Relaxed structures: PtAu15

The amount of Zn in PtAu15 was varied, by putting it in place of one Au atom (site 2 of 5) in cells of 48 and 16 atoms. In each cell the atoms and the lattice relaxed.

PtAu15 (P-6m2), relaxed in HSE06:
{"group": "P-6m2", "cell": {"a": 5.746, "c": 9.757}, "sites": [["Au", "1b", 0, 0, 0.5], ["Au", "2h", "1/3", "2/3", 0.2509], ["Au", "3j", 0.001, 0.5005, 0], ["Au", "3k", 0.5007, 0.0014, 0.5], ["Au", "6n", 0.3316, 0.1658, 0.2472], ["Pt", "1a", 0, 0, 0]]}

Zn substituting for Au (site 2 of 5) in PtAu15 (P-6m2), 2.22% Zn, relaxed in r2SCAN:
{"group": "P31m", "cell": {"a": 9.977, "c": 9.66}, "sites": [["Au", "1a", 0, 0, 0.7469], ["Au", "2b", "1/3", "2/3", 0.2521], ["Au", "2b", "1/3", "2/3", 0.7482], ["Au", "3c", 0, 0.1647, 0.0026], ["Au", "3c", 0, 0.1657, 0.4955], ["Au", "3c", 0, 0.5003, 0.7528], ["Au", "3c", 0, 0.5009, 0.2478], ["Au", "3c", 0, 0.6661, 0.5008], ["Au", "6d", 0.1629, 0.8349, 0.2476], ["Au", "6d", 0.1656, 0.8328, 0.7524], ["Au", "6d", 0.1658, 0.4987, 0.4996], ["Au", "6d", 0.1672, 0.5005, 0.0009], ["Pt", "3c", 0, 0.6669, 0.0002], ["Zn", "1a", 0, 0, 0.2511]]}

Zn substituting for Au (site 2 of 5) in PtAu15 (P-6m2), 2.22% Zn, relaxed in PBEsol:
{"group": "P31m", "cell": {"a": 9.872, "c": 9.568}, "sites": [["Au", "1a", 0, 0, 0.748], ["Au", "2b", "1/3", "2/3", 0.2514], ["Au", "2b", "1/3", "2/3", 0.7489], ["Au", "3c", 0, 0.1651, 0.0024], ["Au", "3c", 0, 0.1658, 0.4963], ["Au", "3c", 0, 0.5003, 0.7522], ["Au", "3c", 0, 0.5006, 0.2481], ["Au", "3c", 0, 0.6664, 0.5006], ["Au", "6d", 0.1634, 0.8346, 0.248], ["Au", "6d", 0.1658, 0.8328, 0.752], ["Au", "6d", 0.166, 0.499, 0.4997], ["Au", "6d", 0.167, 0.5003, 0.0007], ["Pt", "3c", 0, 0.667, 0.0001], ["Zn", "1a", 0, 0, 0.2501]]}

Zn substituting for Au (site 2 of 5) in PtAu15 (P-6m2), 6.67% Zn, relaxed in r2SCAN:
{"group": "P3m1", "cell": {"a": 5.747, "c": 9.621}, "sites": [["Au", "1a", 0, 0, 0.5027], ["Au", "1b", "1/3", "2/3", 0.747], ["Au", "3d", 0.0013, 0.5006, 0.4937], ["Au", "3d", 0.004, 0.502, 0.005], ["Au", "3d", 0.3304, 0.1652, 0.2483], ["Au", "3d", 0.3334, 0.1667, 0.7523], ["Pt", "1a", 0, 0, 0.9995], ["Zn", "1b", "1/3", "2/3", 0.253]]}

Zn substituting for Au (site 2 of 5) in PtAu15 (P-6m2), 6.67% Zn, relaxed in PBEsol:
{"group": "P3m1", "cell": {"a": 5.694, "c": 9.522}, "sites": [["Au", "1a", 0, 0, 0.5021], ["Au", "1b", "1/3", "2/3", 0.748], ["Au", "3d", 0.0011, 0.5006, 0.4948], ["Au", "3d", 0.0032, 0.5016, 0.0043], ["Au", "3d", 0.3309, 0.1654, 0.2486], ["Au", "3d", 0.3332, 0.1666, 0.7518], ["Pt", "1a", 0, 0, 0.9993], ["Zn", "1b", "1/3", "2/3", 0.2521]]}

Zn substituting for Au (site 2 of 5) in PtAu15 (P-6m2), 6.67% Zn, relaxed in HSE06:
{"group": "P3m1", "cell": {"a": 5.763, "c": 9.598}, "sites": [["Au", "1a", 0, 0, 0.5018], ["Au", "1b", "1/3", "2/3", 0.7478], ["Au", "3d", 0.001, 0.5005, 0.4947], ["Au", "3d", 0.0035, 0.5017, 0.0043], ["Au", "3d", 0.3308, 0.1654, 0.2484], ["Au", "3d", 0.3329, 0.1665, 0.752], ["Pt", "1a", 0, 0, 0.9997], ["Zn", "1b", "1/3", "2/3", 0.2526]]}
